Relaxed structures: AuTe2I

Biaxial strain was applied to AuTe2I in the (010) plane. Positive strain is tensile. The atoms and the rest of the lattice relaxed, so that the only stress is the imposed one.

AuTe2I (Pmma), unstable to distortion according to a learned potential, relaxed in r2SCAN (VASP):
{"group": "Pmma", "cell": {"a": 12.99, "b": 4.091, "c": 4.805}, "sites": [["Au", "2c", 0, 0, 0.5], ["I", "2e", 0.25, 0, 0.2714], ["Te", "4j", 0.0792, 0.5, 0.8026]]}

AuTe2I (Pmma), unstable to distortion according to a learned potential, relaxed in PBE+D3 (GPAW):
{"group": "Pmma", "cell": {"a": 12.872, "b": 4.116, "c": 4.708}, "sites": [["Au", "2c", 0, 0, 0.5], ["I", "2e", 0.25, 0, 0.2529], ["Te", "4j", 0.0817, 0.5, 0.8065]]}

AuTe2I (Pmma), unstable to distortion according to a learned potential, relaxed in PBE+D3(BJ) (CP2K):
{"group": "Pmma", "cell": {"a": 12.483, "b": 4.105, "c": 4.811}, "sites": [["Au", "2c", 0, 0, 0.5], ["I", "2e", 0.25, 0, 0.2619], ["Te", "4j", 0.0847, 0.5, 0.8048]]}

AuTe2I (Pmma), -3% biaxial strain in the (010) plane, relaxed in r2SCAN (VASP):
{"group": "Pmma", "cell": {"a": 12.599, "b": 4.161, "c": 4.661}, "sites": [["Au", "2c", 0, 0, 0.5], ["I", "2e", 0.25, 0, 0.2607], ["Te", "4j", 0.0821, 0.5, 0.8014]]}

AuTe2I (Pmma), -3% biaxial strain in the (010) plane, relaxed in PBEsol (VASP):
{"group": "Pmma", "cell": {"a": 12.013, "b": 4.148, "c": 4.594}, "sites": [["Au", "2c", 0, 0, 0.5], ["I", "2e", 0.25, 0, 0.25], ["Te", "4j", 0.0871, 0.5, 0.7999]]}

AuTe2I (Pmma), -3% biaxial strain in the (010) plane, relaxed in PBE+D3(BJ) (CP2K):
{"group": "Pmma", "cell": {"a": 12.11, "b": 4.179, "c": 4.667}, "sites": [["Au", "2c", 0, 0, 0.5], ["I", "2e", 0.25, 0, 0.2529], ["Te", "4j", 0.0876, 0.5, 0.8029]]}

AuTe2I (Pmma), -1.5% biaxial strain in the (010) plane, relaxed in r2SCAN (VASP):
{"group": "Pmma", "cell": {"a": 12.794, "b": 4.125, "c": 4.733}, "sites": [["Au", "2c", 0, 0, 0.5], ["I", "2e", 0.25, 0, 0.2659], ["Te", "4j", 0.0807, 0.5, 0.8021]]}

AuTe2I (Pmma), -1.5% biaxial strain in the (010) plane, relaxed in PBEsol (VASP):
{"group": "Pmma", "cell": {"a": 12.199, "b": 4.11, "c": 4.665}, "sites": [["Au", "2c", 0, 0, 0.5], ["I", "2e", 0.25, 0, 0.2547], ["Te", "4j", 0.0855, 0.5, 0.8011]]}

AuTe2I (Pmma), -1.5% biaxial strain in the (010) plane, relaxed in PBE+D3(BJ) (CP2K):
{"group": "Pmma", "cell": {"a": 12.297, "b": 4.141, "c": 4.74}, "sites": [["Au", "2c", 0, 0, 0.5], ["I", "2e", 0.25, 0, 0.2575], ["Te", "4j", 0.0861, 0.5, 0.804]]}

AuTe2I (Pmma), +1.5% biaxial strain in the (010) plane, relaxed in r2SCAN (VASP):
{"group": "Pmma", "cell": {"a": 13.183, "b": 4.061, "c": 4.877}, "sites": [["Au", "2c", 0, 0, 0.5], ["I", "2e", 0.25, 0, 0.2773], ["Te", "4j", 0.0778, 0.5, 0.8029]]}

AuTe2I (Pmma), +1.5% biaxial strain in the (010) plane, relaxed in PBEsol (VASP):
{"group": "Pmma", "cell": {"a": 12.571, "b": 4.04, "c": 4.807}, "sites": [["Au", "2c", 0, 0, 0.5], ["I", "2e", 0.25, 0, 0.2636], ["Te", "4j", 0.0824, 0.5, 0.8024]]}

AuTe2I (Pmma), +1.5% biaxial strain in the (010) plane, relaxed in PBE+D3(BJ) (CP2K):
{"group": "Pmma", "cell": {"a": 12.672, "b": 4.072, "c": 4.884}, "sites": [["Au", "2c", 0, 0, 0.5], ["I", "2e", 0.25, 0, 0.2664], ["Te", "4j", 0.0833, 0.5, 0.8054]]}

AuTe2I (Pmma), +3% biaxial strain in the (010) plane, relaxed in r2SCAN (VASP):
{"group": "Pmma", "cell": {"a": 13.378, "b": 4.033, "c": 4.949}, "sites": [["Au", "2c", 0, 0, 0.5], ["I", "2e", 0.25, 0, 0.284], ["Te", "4j", 0.0764, 0.5, 0.8029]]}

AuTe2I (Pmma), +3% biaxial strain in the (010) plane, relaxed in PBEsol (VASP):
{"group": "Pmma", "cell": {"a": 12.757, "b": 4.01, "c": 4.878}, "sites": [["Au", "2c", 0, 0, 0.5], ["I", "2e", 0.25, 0, 0.2687], ["Te", "4j", 0.0808, 0.5, 0.8029]]}

AuTe2I (Pmma), +3% biaxial strain in the (010) plane, relaxed in PBE+D3 (GPAW):
{"group": "Pmma", "cell": {"a": 13.26, "b": 4.054, "c": 4.849}, "sites": [["Au", "2c", 0, 0, 0.5], ["I", "2e", 0.25, 0, 0.2619], ["Te", "4j", 0.0789, 0.5, 0.8081]]}

AuTe2I (Pmma), +3% biaxial strain in the (010) plane, relaxed in PBE+D3(BJ) (CP2K):
{"group": "Pmma", "cell": {"a": 12.859, "b": 4.042, "c": 4.956}, "sites": [["Au", "2c", 0, 0, 0.5], ["I", "2e", 0.25, 0, 0.2713], ["Te", "4j", 0.0819, 0.5, 0.8058]]}

AuTe2I (Pmma), +3% biaxial strain in the (010) plane, other dimensions held, relaxed in r2SCAN (VASP):
{"group": "Pmma", "cell": {"a": 13.378, "b": 4.092, "c": 4.949}, "sites": [["Au", "2c", 0, 0, 0.5], ["I", "2e", 0.25, 0, 0.2771], ["Te", "4j", 0.0755, 0.5, 0.8009]]}

AuTe2I (Pmma), +3% biaxial strain in the (010) plane, other dimensions held, relaxed in PBEsol (VASP):
{"group": "Pmma", "cell": {"a": 12.757, "b": 4.074, "c": 4.878}, "sites": [["Au", "2c", 0, 0, 0.5], ["I", "2e", 0.25, 0, 0.2608], ["Te", "4j", 0.0798, 0.5, 0.8001]]}

AuTe2I (Pmma), +3% biaxial strain in the (010) plane, other dimensions held, relaxed in PBE+D3(BJ) (CP2K):
{"group": "Pmma", "cell": {"a": 12.859, "b": 4.105, "c": 4.956}, "sites": [["Au", "2c", 0, 0, 0.5], ["I", "2e", 0.25, 0, 0.2651], ["Te", "4j", 0.081, 0.5, 0.8034]]}
